Trigonal Gd2LaNi9 from first principles

The starting structure is that of LaIr3 (R-3m), with the La on one of its sites replaced by Gd, and Ir replaced by Ni.

VASP relaxed the atoms and the lattice in PBE+U, with PBE PAW potentials (Ni_pv, La, Gd), a 520 eV cutoff, Gaussian smearing of 0.1 eV, U = 6 eV on Gd f and 6×6×6 k-points along the computed cell's own vectors. The spins are collinear and spin–orbit coupling is left out, so no moment has an orbital part. An atom's moment is the part within a sphere round it, so the atoms' moments needn't add up to the cell's. In a test, a search of spin orders like the one below ended with antiparallel spins for three in four known antiferromagnets, and with parallel ones for seven in eight ferromagnets.

Computing times, on virtual CPUs of a shared Intel Xeon server
Method | k-points | Work | Runs | Total CPU time
PBE+U (VASP) | 6×6×6 | 1 cell of 12 atoms, relaxed | 4 | 8 h
A total includes any relaxation, mostly from another method's geometry, and further runs for band edges, spin states, other properties or references, whose cells and meshes can differ.

The PBE+U formation energy is against the pure elements, each relaxed by the same method, and has no fitted corrections. In a test on known compounds, such values lay typically 0.05 eV per atom from measured enthalpies, and over 0.18 in one case of ten. It doesn't show whether the crystal is stable against other compounds.

Property | Method and value
Net spin moment of the 12-atom cell | PBE+U gives 13.35 μB
Formation energy | PBE+U gives −0.347 eV/atom
Volume | PBE+U gives 14.87 Å³ per atom

In PBE+U the state given has antiparallel spins that don't cancel, and no gap or one of under 0.1 eV. Its spins started with sizes of 1.5 μB on Ni and 7 μB on Gd. The crystal was first relaxed from a start with the spin of Gd opposed to those of the 3d metals, and two other patterns of signs were then tried at that geometry. The first state is the one given. The nearest other had antiparallel spins that cancel, and lay 18 meV per atom of Gd above it. An order that wasn't tried may lie lower. The relaxation kept the symmetry of the atoms and their starting spins. Any distortions of under 0.02 Å were then averaged out.

The crystal is trigonal (R-3m). Its 12-atom cell in JSON:
{"lattice_angstrom": [[-5.0289, 0.0, 0.0], [2.5144, -4.3551, 0.0], [2.5144, 1.4517, 8.1497]], "species": ["Ni", "Ni", "Ni", "Ni", "Ni", "Ni", "Ni", "Ni", "Ni", "La", "Gd", "Gd"], "fractional": [[0.6652, 0.5829, 0.2481], [0.1658, 0.5829, 0.2481], [0.6652, 0.0823, 0.2481], [0.3348, 0.4171, 0.7519], [0.8342, 0.4171, 0.7519], [0.3348, 0.9177, 0.7519], [0.6657, 0.3328, 0.9985], [0.3343, 0.6672, 0.0015], [0.0, 0.5, 0.5], [0.0, 0.0, 0.0], [0.279, 0.1395, 0.4186], [0.721, 0.8605, 0.5814]]}

Spin moments in μB, in the same order of atoms:
PBE+U: −0.17 −0.17 −0.17 −0.17 −0.17 −0.17 −0.17 −0.17 −0.15 0.05 6.95 6.95